Li2V4O11 (C2/m)

The starting structure is that of Ag2V4O11 (C2/m), with Ag replaced by Li.

Method
VASP relaxed the atoms and the lattice in PBE+U, with PBE PAW potentials (Li_sv, O, V_pv), a 520 eV cutoff, Gaussian smearing of 0.05 eV, U = 3.25 eV on V d and 6×6×6 k-points along the computed cell's own vectors. r2SCAN was run once at that geometry, with no U, from the same starting spins. The spins are collinear and spin–orbit coupling is left out, so no moment has an orbital part. An atom's moment is the part within a sphere round it, so the atoms' moments needn't add up to the cell's.

Computing times, on virtual CPUs of a shared Intel Xeon server
Method | k-points | Work | Runs | Total CPU time
PBE+U (VASP) | 6×6×6 | 1 cell of 17 atoms, relaxed | 5 | 3 h
r2SCAN (VASP) | 6×6×6 | 1 cell of 17 atoms, fixed geometry | 1 | 92 min
A total includes any relaxation, mostly from another method's geometry, and further runs for band edges, spin states, other properties or references, whose cells and meshes can differ.

A machine-learned potential finds that the relaxed structure, once disturbed, distorts and gains about 36 meV per atom or more. The PBE+U formation energy is against the pure elements, each relaxed by the same method but with no U on V. It includes the fitted corrections of Wang et al. (2021) that the Materials Project uses: −0.687 eV for each O and −1.700 eV for each V. In a test on known compounds, such values lay typically 0.05 eV per atom from measured enthalpies, and over 0.18 in one case of ten. It doesn't show whether the crystal is stable against other compounds.

Structure
The crystal is monoclinic, C2/m (No. 12), with a = 15.110 Å, b = 3.567 Å, c = 9.056 Å, β = 124.8°. These and the sites are of the conventional cell, and the computed one has 17 atoms.

Element | Site | Position | Spin moment in PBE+U (μB) | Spin moment in r2SCAN (μB)
Li | 4i | 0.1189, 0, 0.7358 | 0.00 | 0.00
O | 4i | 0.5025, 0, 0.3352 | 0.00 | 0.00
O | 4i | 0.3145, 0, 0.3350 | 0.00 | 0.00
O | 4i | 0.8311, 0, 0.0164 | 0.00 | 0.00
O | 2a | 0, 0, 0 | 0.00 | 0.00
O | 4i | 0.6517, 0, 0.2125 | 0.00 | 0.00
O | 4i | 0.1658, 0, 0.4157 | 0.00 | 0.00
V | 4i | 0.3656, 0, 0.5659 | 0.00 | 0.00
V | 4i | 0.1460, 0, 0.1398 | 0.00 | 0.00

Results
Property | Method and value
Net spin moment of the 17-atom cell | PBE+U gives 0.00 μB, r2SCAN gives 0.00 μB
Formation energy | PBE+U gives −2.336 eV/atom
Volume | PBE+U gives 11.79 Å³ per atom

In PBE+U the state given has no atom with a moment of 0.1 μB or more, and a gap at the computed k-points. Its spins started with sizes of 3 μB on V. The crystal was first relaxed from a start with parallel spins, and two other patterns of signs were then tried at that geometry. Both ended with much the same moments as the first. An order that wasn't tried may lie lower. The relaxation kept the symmetry of the atoms and their starting spins. Any distortions of under 0.02 Å were then averaged out.